Crystal record: Ta6RhPt (P4/mmm)

This crystal was derived from W6RuPt (P4/mmm; itself made from Mo3Pt by substitution) by replacing Ru by Rh, then replacing W by Ta.

Method
We optimised the atoms and lattice with plane-wave r2SCAN in VASP, keeping the symmetry. We then ran all-electron PBEsol+SOC (FLEUR) on the result. For comparison we relaxed it with PBEsol (VASP) and the machine-learned potential PET-MAD-S 1.6.

Computing times, on virtual CPUs of a shared server
Method | k-points | One run
r2SCAN (VASP) | 10×10×5 | not given
r2SCAN (GPAW) | 10×10×5 | 3.4 min on 8 CPUs
PBEsol (VASP) | 10×10×5 | not given
PBEsol+SOC (FLEUR) | 10×10×5 | not given
r2SCAN (GPAW, second run) | 10×10×5 | 5.1 min on 6 CPUs
PET-MAD-S 1.6 | n/a | under 1 s on 1 CPU
One run is the wall time to compute the 8-atom cell from scratch, at fixed geometry with those k-points, plus any analysis of its bands, orbitals and charges, which differs between methods.

A machine-learned potential finds that this structure, once disturbed, distorts and gains at least 24 meV per atom. The density of states is a broadened average over interpolated bands, and can be 20% or more from the value at the Fermi level itself.

Structure
The crystal is tetragonal (P4/mmm). Its primitive cell in JSON:
{"lattice_angstrom": [[-3.9125, 0.0, 0.0], [0.0, -3.9125, 0.0], [0.0, 0.0, 8.9845]], "species": ["Rh", "Ta", "Ta", "Ta", "Ta", "Ta", "Ta", "Pt"], "fractional": [[0.0, 0.0, 0.0], [0.5, 0.5, 0.0], [0.0, 0.5, 0.2506], [0.5, 0.0, 0.2506], [0.5, 0.5, 0.5], [0.0, 0.5, 0.7494], [0.5, 0.0, 0.7494], [0.0, 0.0, 0.5]]}

Properties
Property | Method and value
Formation energy (eV/atom) | r2SCAN gives −0.181, PBEsol gives −0.167, PET-MAD-S 1.6 gives −0.179
Volume per atom (Å³) | r2SCAN gives 17.19, PBEsol gives 16.83, PET-MAD-S 1.6 gives 17.14
Density of states at E_F (states/eV per atom) | r2SCAN gives 0.75, PBEsol gives 0.82, PBEsol+SOC gives 0.83

It has no band gap in r2SCAN, and the states at the Fermi level are mainly Ta d.

Stability
At 0 K, PET-MAD-S 1.6 finds it unstable against strain.